Relaxed structures: Pd3Sn

In Pd3Sn, every Sn atom was replaced by Li, Mg or Au. Each began in the structure of Pd3Sn, and the atoms and the lattice relaxed within its symmetry.

Pd3Sn (Pm-3m), relaxed in PBE (VASP):
{"group": "Pm-3m", "cell": {"a": 4.039}, "sites": [["Pd", "3c", 0, 0.5, 0.5], ["Sn", "1a", 0, 0, 0]]}

Pd3Sn (Pm-3m), relaxed in revPBE (SIESTA):
{"group": "Pm-3m", "cell": {"a": 4.077}, "sites": [["Pd", "3c", 0, 0.5, 0.5], ["Sn", "1a", 0, 0, 0]]}

Pd3Li (Pm-3m), relaxed in PBE (VASP):
{"group": "Pm-3m", "cell": {"a": 3.879}, "sites": [["Li", "1a", 0, 0, 0], ["Pd", "3c", 0, 0.5, 0.5]]}

Pd3Li (Pm-3m), relaxed in revPBE (SIESTA):
{"group": "Pm-3m", "cell": {"a": 3.912}, "sites": [["Li", "1a", 0, 0, 0], ["Pd", "3c", 0, 0.5, 0.5]]}

Pd3Au (Pm-3m), relaxed in PBEsol (GPAW):
{"group": "Pm-3m", "cell": {"a": 3.936}, "sites": [["Au", "1a", 0, 0, 0], ["Pd", "3c", 0, 0.5, 0.5]]}

Pd3Au (Pm-3m), relaxed in revPBE (SIESTA):
{"group": "Pm-3m", "cell": {"a": 4.027}, "sites": [["Au", "1a", 0, 0, 0], ["Pd", "3c", 0, 0.5, 0.5]]}

Pd3Li (Pm-3m), held on the lattice of Pd3Sn, relaxed in PBE (VASP):
{"group": "Pm-3m", "cell": {"a": 4.039}, "sites": [["Li", "1a", 0, 0, 0], ["Pd", "3c", 0, 0.5, 0.5]]}

Pd3Li (Pm-3m), held on the lattice of Pd3Sn, relaxed in PBEsol (GPAW):
{"group": "Pm-3m", "cell": {"a": 3.976}, "sites": [["Li", "1a", 0, 0, 0], ["Pd", "3c", 0, 0.5, 0.5]]}

Pd3Li (Pm-3m), held on the lattice of Pd3Sn, relaxed in revPBE (SIESTA):
{"group": "Pm-3m", "cell": {"a": 4.077}, "sites": [["Li", "1a", 0, 0, 0], ["Pd", "3c", 0, 0.5, 0.5]]}
